Ti2FePtCo2Al2 (P-4m2)

This crystal was derived from Ti2FeIrCo2Al2 (P-4m2) by replacing Ir by Pt.

How was it computed?
PBEsol: plane-wave DFT (our DFT code), gave the structure
SevenNet-l3i5: machine-learned potential, relaxed for itself
r2SCAN: meta-GGA DFT (our DFT code), relaxed for itself

Computing times, on virtual CPUs of a shared AMD EPYC server
Method | k-points | One run
PBEsol (our DFT code) | 9×9×6 | 1.7 min on 1 CPU
r2SCAN (our DFT code) | 9×9×6 | 1.8 min on 1 CPU
MS-B86bl (VASP) | 9×9×6 | not given
SevenNet-l3i5 | n/a | under 1 s on 1 CPU
PBEsol+DMFT (w2dynamics) | 10×10×6 | not given
One run is the wall time to compute the 8-atom cell from scratch, at fixed geometry with those k-points, plus any analysis of its bands, orbitals and charges, which differs between methods. DMFT's k-points and times are for primitive cells, which can have fewer atoms, and one run covers its bands and all the iterations of its loop.

PBEsol: This metal's shear constants change too much with the k-mesh or smearing to give. Bulk Ti2FePtCo2Al2 was computed with parallel spins. At its relaxed geometry under PBEsol, the lower of two antiparallel starts ends within 15 meV per magnetic atom, so the true order is left open.

What does the calculation predict?
Property | Method and value
Formation energy (eV/atom) | PBEsol gives −0.705, SevenNet-l3i5 gives −0.748
Spin moment per atom (μB) | PBEsol gives 0.12, r2SCAN gives 0.25
Volume per atom (Å³) | PBEsol gives 12.68, SevenNet-l3i5 gives 13.10
Bulk modulus (GPa) | PBEsol gives 203, SevenNet-l3i5 gives 183

It has no band gap in PBEsol, and the states at the Fermi level are mainly Co d and Ti d. The hybrid HSE06 in our DFT code has no result, as its electronic state failed the program's own checks. The hybrid HSE06 in the program VASP has no result, as it failed a test of convergence. Dynamical mean-field theory (PBEsol+DMFT in w2dynamics; U = 7.3 eV and J = 0.88 eV on Co d; U = 6.6 eV and J = 0.82 eV on Fe d; U = 3.7 eV and J = 0.57 eV on Ti d) describes the paramagnet at 600 K. Such results depend on U and J. The paramagnet is a Fermi liquid. It has a mass enhancement of 1.7 and no large unscreened d moment.

What is known of its stability?
At 0 K, PBEsol finds no imaginary vibration at the zone centre.

Where are the atoms?
data_Ti2FePtCo2Al2
_symmetry_space_group_name_H-M 'P-4m2'
_symmetry_Int_Tables_number 115
_cell_length_a 4.053
_cell_length_b 4.053
_cell_length_c 6.175
_cell_angle_alpha 90
_cell_angle_beta 90
_cell_angle_gamma 90
loop_
_atom_site_label
_atom_site_fract_x
_atom_site_fract_y
_atom_site_fract_z
Al1 0.5 0 0.2419
Ti1 0 0.5 0.2315
Fe1 0 0 0
Co1 0.5 0.5 0
Co2 0 0 0.5
Pt1 0.5 0.5 0.5